Orthorhombic Mg3CTe from first principles

Mg3CTe was modelled from Cd3CSe (Cmme; itself made from Cd3As2 by substitution) by replacing Se by Te, then replacing Cd by Mg.

Method
We optimised the atoms and lattice with plane-wave PBE in GPAW, keeping the symmetry. For comparison we relaxed it with the machine-learned potential PET-MAD-S 1.6.

Computing times, on virtual CPUs of a shared server
Method | k-points | One run
PBE (GPAW) | 10×9×5 | 1.9 min on 2 CPUs
PET-MAD-S 1.6 | n/a | under 1 s on 1 CPU
One run is the wall time to compute the 5-atom cell from scratch, at fixed geometry with those k-points, plus any analysis of its bands, orbitals and charges, which differs between methods.

A machine-learned potential finds that this structure, once disturbed, distorts and gains at least 28 meV per atom. The density of states is a broadened average over interpolated bands, and can be 20% or more from the value at the Fermi level itself. The formation energy's elemental references include diamond-cubic C.

Structure
{"space_group": "Pmmm (No. 47)", "abc_angstrom": [3.618, 4.363, 6.474], "angles": [90, 90, 90], "sites": [["C", "1h", 0.5, 0.5, 0.5], ["Te", "1a", 0, 0, 0], ["Mg", "1d", 0.5, 0, 0.5], ["Mg", "2r", 0, 0.5, 0.2882]]}

Stability
At 0 K, PET-MAD-S 1.6 finds a vibration that is very soft or unstable.

Properties
Property | PBE | PET-MAD-S 1.6
Formation energy (eV/atom) | −0.117 | −0.231
Volume per atom (Å³) | 20.44 | 20.31
Bulk modulus (GPa) | n/a | 58
Density of states at E_F (states/eV per atom) | 0.19 | n/a

It has no band gap in PBE, and the states at the Fermi level are mainly Te p. Local-orbital rev-vdW-DF2 in the program CP2K disagrees on the formation energy, giving 0.042 eV/atom.